Relaxed structures: HfZr3Pd8

In HfZr3Pd8, every Pd atom was replaced by Li, Ag, Pt or Au. Each began in the structure of HfZr3Pd8, and the atoms and the lattice relaxed within its symmetry.

HfZr3Pd8 (Immm), relaxed in OFR2 (VASP):
{"group": "Immm", "cell": {"a": 4.831, "b": 8.629, "c": 9.654}, "sites": [["Hf", "2d", 0, 0.5, 0], ["Pd", "4g", 0, 0.1632, 0], ["Pd", "4h", 0, 0.1623, 0.5], ["Pd", "8l", 0, 0.3379, 0.2483], ["Zr", "2b", 0, 0.5, 0.5], ["Zr", "4i", 0, 0, 0.2507]]}

HfZr3Pd8 (Immm), relaxed in r2SCAN+SOC (our DFT code):
{"group": "Immm", "cell": {"a": 4.856, "b": 8.693, "c": 9.707}, "sites": [["Hf", "2d", 0, 0.5, 0], ["Pd", "4g", 0, 0.1628, 0], ["Pd", "4h", 0, 0.1621, 0.5], ["Pd", "8l", 0, 0.3381, 0.2485], ["Zr", "2b", 0, 0.5, 0.5], ["Zr", "4i", 0, 0, 0.2507]]}

HfZr3Pd8 (Immm), relaxed in HSE06 (our DFT code):
{"group": "Immm", "cell": {"a": 4.85, "b": 8.704, "c": 9.696}, "sites": [["Hf", "2d", 0, 0.5, 0], ["Pd", "4g", 0, 0.1618, 0], ["Pd", "4h", 0, 0.1614, 0.5], ["Pd", "8l", 0, 0.3388, 0.2492], ["Zr", "2b", 0, 0.5, 0.5], ["Zr", "4i", 0, 0, 0.2506]]}

HfZr3Ag8 (Immm), relaxed in PBEsol (our DFT code):
{"group": "Immm", "cell": {"a": 4.958, "b": 8.885, "c": 9.919}, "sites": [["Ag", "4g", 0, 0.1734, 0], ["Ag", "4h", 0, 0.1715, 0.5], ["Ag", "8l", 0, 0.3283, 0.2487], ["Hf", "2d", 0, 0.5, 0], ["Zr", "2b", 0, 0.5, 0.5], ["Zr", "4i", 0, 0, 0.2502]]}

HfZr3Ag8 (Immm), relaxed in HSE06 (our DFT code):
{"group": "Immm", "cell": {"a": 5.014, "b": 8.996, "c": 10.031}, "sites": [["Ag", "4g", 0, 0.173, 0], ["Ag", "4h", 0, 0.1715, 0.5], ["Ag", "8l", 0, 0.3285, 0.2486], ["Hf", "2d", 0, 0.5, 0], ["Zr", "2b", 0, 0.5, 0.5], ["Zr", "4i", 0, 0, 0.2501]]}

HfZr3Pt8 (Immm), relaxed in PBEsol (our DFT code):
{"group": "Immm", "cell": {"a": 4.87, "b": 8.619, "c": 9.735}, "sites": [["Hf", "2d", 0, 0.5, 0], ["Pt", "4g", 0, 0.1617, 0], ["Pt", "4h", 0, 0.1612, 0.5], ["Pt", "8l", 0, 0.339, 0.2489], ["Zr", "2b", 0, 0.5, 0.5], ["Zr", "4i", 0, 0, 0.2504]]}

HfZr3Pt8 (Immm), relaxed in HSE06 (our DFT code):
{"group": "Immm", "cell": {"a": 4.888, "b": 8.69, "c": 9.771}, "sites": [["Hf", "2d", 0, 0.5, 0], ["Pt", "4g", 0, 0.1604, 0], ["Pt", "4h", 0, 0.16, 0.5], ["Pt", "8l", 0, 0.3401, 0.2492], ["Zr", "2b", 0, 0.5, 0.5], ["Zr", "4i", 0, 0, 0.2504]]}

HfZr3Au8 (Immm), relaxed in PBEsol (our DFT code):
{"group": "Immm", "cell": {"a": 5.003, "b": 8.72, "c": 10.003}, "sites": [["Au", "4g", 0, 0.1696, 0], ["Au", "4h", 0, 0.1679, 0.5], ["Au", "8l", 0, 0.3318, 0.2488], ["Hf", "2d", 0, 0.5, 0], ["Zr", "2b", 0, 0.5, 0.5], ["Zr", "4i", 0, 0, 0.25]]}

HfZr3Au8 (Immm), relaxed in OFR2 (VASP):
{"group": "Immm", "cell": {"a": 5.015, "b": 8.719, "c": 10.026}, "sites": [["Au", "4g", 0, 0.1698, 0], ["Au", "4h", 0, 0.1673, 0.5], ["Au", "8l", 0, 0.3323, 0.2484], ["Hf", "2d", 0, 0.5, 0], ["Zr", "2b", 0, 0.5, 0.5], ["Zr", "4i", 0, 0, 0.2498]]}

HfZr3Au8 (Immm), relaxed in r2SCAN+SOC (our DFT code):
{"group": "Immm", "cell": {"a": 5.048, "b": 8.728, "c": 10.094}, "sites": [["Au", "4g", 0, 0.1672, 0], ["Au", "4h", 0, 0.1693, 0.5], ["Au", "8l", 0, 0.3325, 0.2515], ["Hf", "2b", 0, 0.5, 0.5], ["Zr", "2d", 0, 0.5, 0], ["Zr", "4i", 0, 0, 0.2498]]}

HfZr3Au8 (Immm), relaxed in HSE06 (our DFT code):
{"group": "Immm", "cell": {"a": 5.043, "b": 8.764, "c": 10.086}, "sites": [["Au", "4g", 0, 0.1699, 0], ["Au", "4h", 0, 0.1678, 0.5], ["Au", "8l", 0, 0.3317, 0.2489], ["Hf", "2d", 0, 0.5, 0], ["Zr", "2b", 0, 0.5, 0.5], ["Zr", "4i", 0, 0, 0.2497]]}

HfZr3Ag8 (Immm), held on the lattice of HfZr3Pd8, relaxed in r2SCAN (our DFT code):
{"group": "Immm", "cell": {"a": 4.857, "b": 8.694, "c": 9.709}, "sites": [["Ag", "4g", 0, 0.1737, 0], ["Ag", "4h", 0, 0.1719, 0.5], ["Ag", "8l", 0, 0.328, 0.2487], ["Hf", "2d", 0, 0.5, 0], ["Zr", "2b", 0, 0.5, 0.5], ["Zr", "4i", 0, 0, 0.2501]]}

HfZr3Ag8 (Immm), held on the lattice of HfZr3Pd8, relaxed in PBEsol (our DFT code):
{"group": "Immm", "cell": {"a": 4.822, "b": 8.617, "c": 9.634}, "sites": [["Ag", "4g", 0, 0.1732, 0], ["Ag", "4h", 0, 0.1718, 0.5], ["Ag", "8l", 0, 0.3282, 0.2489], ["Hf", "2d", 0, 0.5, 0], ["Zr", "2b", 0, 0.5, 0.5], ["Zr", "4i", 0, 0, 0.2502]]}

HfZr3Ag8 (Immm), held on the lattice of HfZr3Pd8, relaxed in HSE06 (our DFT code):
{"group": "Immm", "cell": {"a": 4.85, "b": 8.704, "c": 9.696}, "sites": [["Ag", "4g", 0, 0.1731, 0], ["Ag", "4h", 0, 0.1721, 0.5], ["Ag", "8l", 0, 0.328, 0.2489], ["Hf", "2d", 0, 0.5, 0], ["Zr", "2b", 0, 0.5, 0.5], ["Zr", "4i", 0, 0, 0.2502]]}
